Relaxed structures: WMoS2Se2

One point defect at a time was put into WMoS2Se2: S-on-Mo antisite; F interstitial. The perfect cell has 24 atoms. Its lattice was held, and the atoms relaxed.

WMoS2Se2 (P-6m2), relaxed in PBE+D3(BJ) (VASP):
{"group": "P-6m2", "cell": {"a": 3.211, "c": 12.46}, "sites": [["Mo", "1d", "1/3", "2/3", 0.5], ["S", "2h", "1/3", "2/3", 0.1248], ["Se", "2g", 0, 0, 0.3636], ["W", "1a", 0, 0, 0]]}

A neutral S-on-Mo antisite in WMoS2Se2 (P-6m2), 24-atom cell, spin-polarized, relaxed in PBE+D3(BJ) (VASP):
{"group": "Amm2", "cell": {"a": 12.46, "b": 6.423, "c": 11.124}, "sites": [["Mo", "2a", 0, 0, 0.324], ["Mo", "4d", 0, 0.2402, 0.5808], ["S", "2a", 0, 0, 0.9092], ["S", "4c", 0.3754, 0, 0.3303], ["S", "4c", 0.3754, 0, 0.8305], ["S", "8f", 0.375, 0.2496, 0.5805], ["Se", "4c", 0.1352, 0, 0.6685], ["Se", "4c", 0.1369, 0, 0.1615], ["Se", "8f", 0.1406, 0.2374, 0.4134], ["W", "2b", 0.5, 0, 0.1634], ["W", "2b", 0.5, 0, 0.6637], ["W", "4e", 0.5, 0.25, 0.414]]}

A neutral F interstitial in WMoS2Se2 (P-6m2), 24-atom cell, relaxed in PBE+D3(BJ) (VASP):
{"group": "P-6m2", "cell": {"a": 6.423, "c": 12.46}, "sites": [["F", "1b", 0, 0, 0.5], ["Mo", "1d", "1/3", "2/3", 0.5], ["Mo", "3k", 0.3685, 0.1842, 0.5], ["S", "2h", "1/3", "2/3", 0.1249], ["S", "6n", 0.333, 0.1665, 0.1247], ["Se", "2i", "2/3", "1/3", 0.3511], ["Se", "6n", 0.173, 0.346, 0.3608], ["W", "1e", "2/3", "1/3", 0], ["W", "3j", 0.1669, 0.3338, 0]]}
